Relaxed structures: Pb5S4Te

Films of Pb5S4Te with (010) faces were cut to different thicknesses. Each has the bulk's composition, and bare surfaces. Indices refer to the conventional cell of the ordered crystal (C2/m). On the cubic axes of the simpler crystal in which S and Te aren't told apart, (010) is of the type {110}. The in-plane lattice was held at the bulk's, and all atoms relaxed.

The (010) surface of Pb5S4Te (C2/m), 4.3 Å film, relaxed in PBE (GPAW):
20
Lattice="12.9531 -0.0015 0 -2.9424 10.2069 0 0 0 15.1601" pbc="T T F"
Te 5.005 5.103 6.169
Pb 6.477 -0.001 6.448
Pb 8.105 4.061 6.492
Pb 1.906 6.144 6.492
Pb 0.655 2.051 6.812
Pb 9.356 8.154 6.812
S 3.596 0.923 6.852
S 6.414 9.282 6.852
S 10.831 3.03 7.042
S -0.82 7.176 7.042
S 7.127 2.071 8.118
S 2.883 8.134 8.118
Pb 4.35 3.052 8.348
S 1.409 4.18 8.308
S 8.602 6.026 8.308
Pb 5.66 7.154 8.348
Pb 9.854 1.04 8.668
Pb -1.471 5.103 8.712
Pb 0.157 9.166 8.668
Te 0 0 8.991

The (010) surface of Pb5S4Te (C2/m), 6.5 Å film, relaxed in PBE (GPAW):
30
Lattice="12.9531 -0.0015 0 -2.9424 10.2069 0 0 0 17.3203" pbc="T T F"
Te 5.005 5.103 6.211
Pb 0.362 2.36 6.536
Pb 9.649 7.845 6.536
Pb 6.477 -0.001 6.551
S 10.885 3.101 6.591
S -0.875 7.104 6.591
S 3.834 0.871 6.708
Pb 7.815 4.085 6.716
Pb 2.196 6.12 6.716
S 6.177 9.335 6.708
Te 0 0 8.66
Pb 9.898 0.934 8.66
S 7.105 2.138 8.66
Pb 4.197 2.785 8.66
S 1.401 4.183 8.66
Pb -1.471 5.103 8.66
S 8.609 6.023 8.66
Pb 5.813 7.421 8.66
S 2.906 8.068 8.66
Pb 0.113 9.271 8.66
S 3.834 0.871 10.613
Pb 7.815 4.085 10.604
Pb 2.196 6.12 10.604
S 6.177 9.335 10.613
S 10.885 3.101 10.73
S -0.875 7.104 10.73
Pb 6.477 -0.001 10.77
Pb 0.362 2.36 10.785
Pb 9.649 7.845 10.785
Te 5.005 5.103 11.109

The (010) surface of Pb5S4Te (C2/m), 8.6 Å film, relaxed in PBE (GPAW):
40
Lattice="12.9531 -0.0015 0 -2.9424 10.2069 0 0 0 19.4804" pbc="T T F"
Te 5.005 5.103 6.051
Pb 6.477 -0.001 6.396
Pb 0.614 2.205 6.546
Pb 8.046 4.043 6.494
Pb 1.965 6.163 6.494
Pb 9.397 8 6.546
S 3.591 0.865 6.622
S 6.419 9.341 6.622
S 10.856 3.072 6.812
S -0.845 7.134 6.812
S 7.103 2.052 8.148
S 2.908 8.153 8.148
Pb 4.284 2.987 8.205
Pb 5.727 7.219 8.205
S 1.414 4.159 8.298
S 8.596 6.046 8.298
Pb 9.91 1.025 8.488
Pb 0.101 9.18 8.488
Te 0 0 8.563
Pb -1.471 5.103 8.581
Pb 6.477 -0.001 10.899
Te 5.005 5.103 10.917
Pb 8.048 4.076 10.992
Pb 1.962 6.129 10.992
S 3.591 0.944 11.183
S 6.42 9.262 11.183
Pb 0.721 2.116 11.275
S 10.855 3.049 11.332
S -0.845 7.156 11.332
Pb 9.289 8.09 11.275
S 7.103 2.03 12.669
S 2.908 8.176 12.669
Pb 4.392 2.898 12.935
S 1.414 4.238 12.859
S 8.597 5.967 12.859
Pb 5.619 7.308 12.935
Pb 9.912 1.059 12.987
Pb 0.098 9.147 12.987
Pb -1.471 5.103 13.084
Te 0 0 13.429
